Relaxed structures: Mg4IrPtSi2

Films of Mg4IrPtSi2 with (11-20) faces were cut to different thicknesses. Each has the bulk's composition, and bare surfaces. The in-plane lattice was held at the bulk's, and all atoms relaxed.

Mg4IrPtSi2 (P-6m2), relaxed in PBEsol (VASP):
{"group": "P-6m2", "cell": {"a": 4.22, "c": 8.612}, "sites": [["Ir", "1a", 0, 0, 0], ["Mg", "2g", 0, 0, 0.3298], ["Mg", "2h", "1/3", "2/3", 0.1621], ["Pt", "1d", "1/3", "2/3", 0.5], ["Si", "1e", "2/3", "1/3", 0], ["Si", "1f", "2/3", "1/3", 0.5]]}

The (11-20) surface of Mg4IrPtSi2 (P-6m2), 4.2 Å film, relaxed in r2SCAN (VASP):
16
Lattice="8.6417 0 0 0 7.3126 0 0 0 15.11" pbc="T T F"
Mg 1.586 1.103 6.341
Mg 7.056 1.103 6.341
Mg 2.73 3.804 6.317
Mg 5.911 3.804 6.317
Si 4.321 6.482 6.415
Si 0 5.654 6.57
Pt 4.321 1.481 6.783
Ir 0 3.384 6.769
Pt 4.321 5.137 8.327
Ir 0 7.04 8.341
Si 0 1.997 8.54
Si 4.321 2.826 8.695
Mg 2.73 0.148 8.793
Mg 5.911 0.148 8.793
Mg 1.586 4.759 8.769
Mg 7.056 4.759 8.769

The (11-20) surface of Mg4IrPtSi2 (P-6m2), 4.2 Å film, relaxed in PBEsol (VASP):
16
Lattice="8.612 0 0 0 7.3089 0 0 0 15.11" pbc="T T F"
Mg 1.58 1.077 6.328
Mg 7.032 1.077 6.328
Mg 2.706 3.816 6.306
Mg 5.906 3.816 6.306
Si 4.306 6.504 6.409
Si 0 5.639 6.544
Pt 4.306 1.509 6.786
Ir 0 3.361 6.772
Pt 4.306 5.163 8.324
Ir 0 7.016 8.338
Si 0 1.984 8.566
Si 4.306 2.85 8.701
Mg 2.706 0.161 8.804
Mg 5.906 0.161 8.804
Mg 1.58 4.732 8.782
Mg 7.032 4.732 8.782

The (11-20) surface of Mg4IrPtSi2 (P-6m2), 6.3 Å film, relaxed in r2SCAN (VASP):
24
Lattice="8.6417 0 0 0 7.3126 0 0 0 17.2199" pbc="T T F"
Mg 2.785 3.787 6.22
Mg 5.857 3.787 6.22
Mg 1.512 1.176 6.336
Mg 7.13 1.176 6.336
Si 4.321 6.241 6.505
Pt 4.321 1.322 6.683
Ir 0 3.536 6.664
Si 0 5.889 6.66
Mg 2.801 0.025 8.61
Mg 5.841 0.025 8.61
Si 0 2.316 8.61
Si 4.321 2.62 8.61
Mg 1.51 4.702 8.61
Mg 7.132 4.702 8.61
Pt 4.321 5.004 8.61
Ir 0 7.22 8.61
Pt 4.321 1.322 10.537
Ir 0 3.536 10.556
Si 0 5.889 10.56
Si 4.321 6.241 10.715
Mg 1.512 1.176 10.884
Mg 7.13 1.176 10.884
Mg 2.785 3.787 11
Mg 5.857 3.787 11

The (11-20) surface of Mg4IrPtSi2 (P-6m2), 6.3 Å film, relaxed in PBEsol (VASP):
24
Lattice="8.612 0 0 0 7.3089 0 0 0 17.2199" pbc="T T F"
Mg 2.767 3.79 6.212
Mg 5.845 3.79 6.212
Mg 1.509 1.165 6.322
Mg 7.103 1.165 6.322
Si 4.306 6.248 6.508
Pt 4.306 1.332 6.677
Ir 0 3.523 6.662
Si 0 5.878 6.652
Mg 2.78 0.04 8.61
Mg 5.832 0.04 8.61
Si 0 2.297 8.61
Si 4.306 2.632 8.61
Mg 1.515 4.694 8.61
Mg 7.097 4.694 8.61
Pt 4.306 5.015 8.61
Ir 0 7.203 8.61
Pt 4.306 1.332 10.543
Ir 0 3.523 10.558
Si 0 5.878 10.568
Si 4.306 6.248 10.712
Mg 1.509 1.165 10.898
Mg 7.103 1.165 10.898
Mg 2.767 3.79 11.008
Mg 5.845 3.79 11.008

The (11-20) surface of Mg4IrPtSi2 (P-6m2), 8.4 Å film, relaxed in r2SCAN (VASP):
32
Lattice="8.6417 0 0 0 7.3126 0 0 0 19.3299" pbc="T T F"
Mg 1.528 1.184 6.338
Mg 7.114 1.184 6.338
Mg 2.794 3.797 6.277
Mg 5.848 3.797 6.277
Si 4.321 6.215 6.485
Pt 4.321 1.293 6.638
Si 0 5.821 6.606
Ir 0 3.51 6.727
Ir 0 7.287 8.52
Mg 2.855 0.009 8.559
Mg 5.787 0.009 8.559
Si 4.321 2.559 8.584
Mg 1.465 4.799 8.637
Mg 7.177 4.799 8.637
Si 0 2.4 8.73
Pt 4.321 4.963 8.681
Pt 4.321 1.306 10.649
Si 0 6.056 10.6
Mg 1.465 1.143 10.693
Mg 7.177 1.143 10.693
Si 4.321 6.215 10.746
Ir 0 3.631 10.81
Mg 2.855 3.665 10.771
Mg 5.787 3.665 10.771
Ir 0 7.167 12.603
Si 0 2.165 12.724
Pt 4.321 4.949 12.692
Si 4.321 2.559 12.845
Mg 1.528 4.84 12.992
Mg 7.114 4.84 12.992
Mg 2.794 0.141 13.053
Mg 5.848 0.141 13.053

The (11-20) surface of Mg4IrPtSi2 (P-6m2), 8.4 Å film, relaxed in PBEsol (VASP):
32
Lattice="8.612 0 0 0 7.3089 0 0 0 19.3299" pbc="T T F"
Mg 1.521 1.176 6.333
Mg 7.091 1.176 6.333
Mg 2.777 3.798 6.266
Mg 5.835 3.798 6.266
Si 4.306 6.212 6.487
Pt 4.306 1.296 6.634
Si 0 5.83 6.6
Ir 0 3.51 6.719
Ir 0 7.274 8.53
Mg 2.834 0.014 8.561
Mg 5.778 0.014 8.561
Si 4.306 2.562 8.585
Mg 1.469 4.793 8.631
Mg 7.143 4.793 8.631
Si 0 2.387 8.721
Pt 4.306 4.965 8.678
Si 0 6.041 10.609
Mg 1.469 1.139 10.699
Mg 7.143 1.139 10.699
Pt 4.306 1.31 10.652
Si 4.306 6.216 10.745
Ir 0 3.619 10.8
Mg 2.834 3.669 10.769
Mg 5.778 3.669 10.769
Ir 0 7.165 12.611
Si 0 2.175 12.73
Pt 4.306 4.951 12.696
Si 4.306 2.558 12.843
Mg 1.521 4.83 12.997
Mg 7.091 4.83 12.997
Mg 2.777 0.143 13.064
Mg 5.835 0.143 13.064

The (11-20) surface of Mg4IrPtSi2 (P-6m2), 10.5 Å film, relaxed in r2SCAN (VASP):
40
Lattice="8.6417 0 0 0 7.3126 0 0 0 21.4399" pbc="T T F"
Mg 1.516 1.173 6.347
Mg 7.125 1.173 6.347
Mg 2.793 3.78 6.268
Mg 5.848 3.78 6.268
Si 4.321 6.205 6.489
Si 0 5.89 6.608
Pt 4.321 1.265 6.657
Ir 0 3.555 6.685
Mg 2.853 0.009 8.594
Mg 5.789 0.009 8.594
Si 4.321 2.534 8.592
Mg 1.451 4.815 8.625
Mg 7.191 4.815 8.625
Pt 4.321 4.931 8.635
Ir 0 7.275 8.589
Si 0 2.379 8.651
Mg 1.417 1.198 10.72
Mg 7.225 1.198 10.72
Pt 4.321 1.275 10.72
Ir 0 3.646 10.72
Mg 2.875 3.665 10.72
Mg 5.767 3.665 10.72
Si 0 6.106 10.72
Si 4.321 6.132 10.72
Mg 2.853 0.009 12.846
Mg 5.789 0.009 12.846
Si 0 2.379 12.788
Si 4.321 2.534 12.848
Mg 1.451 4.815 12.815
Mg 7.191 4.815 12.815
Pt 4.321 4.931 12.805
Ir 0 7.275 12.851
Pt 4.321 1.265 14.783
Ir 0 3.555 14.755
Si 0 5.89 14.832
Si 4.321 6.205 14.951
Mg 1.516 1.173 15.093
Mg 7.125 1.173 15.093
Mg 2.793 3.78 15.172
Mg 5.848 3.78 15.172

The (11-20) surface of Mg4IrPtSi2 (P-6m2), 10.5 Å film, relaxed in PBEsol (VASP):
40
Lattice="8.612 0 0 0 7.3089 0 0 0 21.4399" pbc="T T F"
Mg 1.514 1.168 6.34
Mg 7.098 1.168 6.34
Mg 2.777 3.784 6.26
Mg 5.835 3.784 6.26
Si 4.306 6.205 6.488
Pt 4.306 1.271 6.649
Si 0 5.891 6.604
Ir 0 3.552 6.684
Mg 2.834 0.014 8.593
Mg 5.778 0.014 8.593
Si 4.306 2.535 8.594
Mg 1.457 4.81 8.622
Mg 7.155 4.81 8.622
Pt 4.306 4.933 8.631
Ir 0 7.266 8.593
Si 0 2.369 8.651
Mg 1.423 1.193 10.72
Mg 7.189 1.193 10.72
Pt 4.306 1.273 10.72
Ir 0 3.637 10.72
Mg 2.856 3.662 10.72
Mg 5.756 3.662 10.72
Si 0 6.094 10.72
Si 4.306 6.129 10.72
Mg 2.834 0.014 12.847
Mg 5.778 0.014 12.847
Si 0 2.369 12.789
Si 4.306 2.535 12.846
Mg 1.457 4.81 12.818
Mg 7.155 4.81 12.818
Pt 4.306 4.933 12.808
Ir 0 7.266 12.846
Pt 4.306 1.271 14.791
Ir 0 3.552 14.756
Si 0 5.891 14.836
Si 4.306 6.205 14.951
Mg 1.514 1.168 15.1
Mg 7.098 1.168 15.1
Mg 2.777 3.784 15.18
Mg 5.835 3.784 15.18
